Relaxed structures: ZnIn2Se4

In ZnIn2Se4, a fraction x of the Se atoms was replaced by Te. Every composition used one cell of 7 atoms with 4 of these sites, and the atoms and the lattice relaxed.

ZnIn2Se4 (I-42m), relaxed in PBE+D3(BJ) (SIESTA):
{"group": "I-42m", "cell": {"a": 5.806, "c": 11.379}, "sites": [["In", "4d", 0, 0.5, 0.25], ["Se", "8i", 0.2304, 0.2304, 0.1054], ["Zn", "2b", 0, 0, 0.5]]}

ZnIn2TeSe3 (Cm), relaxed in PBEsol (VASP):
{"group": "Cm", "cell": {"a": 8.201, "b": 8.387, "c": 7.011, "beta": 124.76}, "sites": [["In", "4b", 0.0032, 0.2557, 0.5051], ["Se", "2a", 0.3489, 0, 0.2249], ["Se", "4b", 0.3907, 0.2581, 0.7863], ["Te", "2a", 0.3756, 0.5, 0.199], ["Zn", "2a", 0.4877, 0, 0.9933]]}

ZnIn2TeSe3 (Cm), relaxed in PBE+D3(BJ) (SIESTA):
{"group": "Cm", "cell": {"a": 8.293, "b": 8.442, "c": 7.1, "beta": 125.11}, "sites": [["In", "4b", 0.4965, 0.2438, 0.4949], ["Se", "2a", 0.1595, 0.5, 0.7797], ["Se", "4b", 0.1067, 0.236, 0.212], ["Te", "2a", 0.1212, 0, 0.8003], ["Zn", "2a", 0.0129, 0.5, 0.0063]]}

ZnIn2Te2Se2 (Fmm2), relaxed in PBEsol (VASP):
{"group": "Fmm2", "cell": {"a": 8.322, "b": 8.65, "c": 11.622}, "sites": [["In", "8b", 0.25, 0.25, 0.2556], ["Se", "8c", 0, 0.2464, 0.8936], ["Te", "8d", 0.226, 0, 0.1047], ["Zn", "4a", 0, 0, 0.4921]]}

ZnIn2Te2Se2 (Fmm2), relaxed in PBE+D3(BJ) (SIESTA):
{"group": "Fmm2", "cell": {"a": 8.43, "b": 8.692, "c": 11.708}, "sites": [["In", "8b", 0.25, 0.25, 0.2556], ["Se", "8c", 0, 0.2402, 0.8943], ["Te", "8d", 0.2222, 0, 0.1038], ["Zn", "4a", 0, 0, 0.4925]]}

ZnIn2Te3Se (Cm), relaxed in PBEsol (VASP):
{"group": "Cm", "cell": {"a": 8.667, "b": 8.507, "c": 7.338, "beta": 125.54}, "sites": [["In", "4b", 0.499, 0.2418, 0.4944], ["Se", "2a", 0.3538, 0, 0.2213], ["Te", "2a", 0.3651, 0.5, 0.2028], ["Te", "4b", 0.395, 0.2704, 0.7896], ["Zn", "2a", 0.493, 0, 0.0079]]}

ZnIn2Te3Se (Cm), relaxed in PBE+D3(BJ) (SIESTA):
{"group": "Cm", "cell": {"a": 8.709, "b": 8.593, "c": 7.41, "beta": 125.67}, "sites": [["In", "4b", 0.4991, 0.2417, 0.4942], ["Se", "2a", 0.3448, 0, 0.218], ["Te", "2a", 0.3703, 0.5, 0.2033], ["Te", "4b", 0.3973, 0.2747, 0.7912], ["Zn", "2a", 0.4921, 0, 0.0078]]}

ZnIn2Te4 (I-42m), relaxed in r2SCAN (VASP):
{"group": "I-42m", "cell": {"a": 6.243, "c": 12.386}, "sites": [["In", "4d", 0, 0.5, 0.25], ["Te", "8i", 0.239, 0.239, 0.1089], ["Zn", "2b", 0, 0, 0.5]]}

ZnIn2Te4 (I-42m), relaxed in PBEsol (VASP):
{"group": "I-42m", "cell": {"a": 6.157, "c": 12.176}, "sites": [["In", "4d", 0, 0.5, 0.25], ["Te", "8i", 0.2329, 0.2329, 0.1051], ["Zn", "2b", 0, 0, 0.5]]}

ZnIn2Te4 (I-42m), relaxed in PBE+D3(BJ) (SIESTA):
{"group": "I-42m", "cell": {"a": 6.205, "c": 12.28}, "sites": [["In", "4d", 0, 0.5, 0.25], ["Te", "8i", 0.228, 0.228, 0.1047], ["Zn", "2b", 0, 0, 0.5]]}
